Relaxed structures: LaAgPb5

In LaAgPb5, one La atom in 4 was replaced by Ca, Zr or Hf. All runs used one cell of 28 atoms, in which the atoms and the lattice relaxed.

Ca substituting for La in LaAgPb5 (P4/mmm), 1 in 4, relaxed in PBEsol (VASP):
{"group": "I4/mmm", "cell": {"a": 9.999, "c": 16.022}, "sites": [["Ag", "4d", 0, 0.5, 0.25], ["Ag", "4e", 0, 0, 0.2571], ["Ca", "2a", 0, 0, 0], ["La", "2b", 0, 0, 0.5], ["La", "4c", 0, 0.5, 0], ["Pb", "8h", 0.2465, 0.2465, 0], ["Pb", "16n", 0, 0.2464, 0.1478], ["Pb", "16n", 0, 0.2519, 0.3544]]}

Zr substituting for La in LaAgPb5 (P4/mmm), 1 in 4, relaxed in PBEsol (VASP):
{"group": "I4/mmm", "cell": {"a": 9.777, "c": 16.55}, "sites": [["Ag", "4d", 0, 0.5, 0.25], ["Ag", "4e", 0, 0, 0.2611], ["La", "2b", 0, 0, 0.5], ["La", "4c", 0, 0.5, 0], ["Pb", "8h", 0.2401, 0.2401, 0], ["Pb", "16n", 0, 0.2412, 0.1476], ["Pb", "16n", 0, 0.253, 0.3549], ["Zr", "2a", 0, 0, 0]]}

Hf substituting for La in LaAgPb5 (P4/mmm), 1 in 4, relaxed in PBEsol (VASP):
{"group": "I4/mmm", "cell": {"a": 9.727, "c": 16.718}, "sites": [["Ag", "4d", 0, 0.5, 0.25], ["Ag", "4e", 0, 0, 0.2605], ["Hf", "2a", 0, 0, 0], ["La", "2b", 0, 0, 0.5], ["La", "4c", 0, 0.5, 0], ["Pb", "8h", 0.2388, 0.2388, 0], ["Pb", "16n", 0, 0.241, 0.1475], ["Pb", "16n", 0, 0.2528, 0.3549]]}
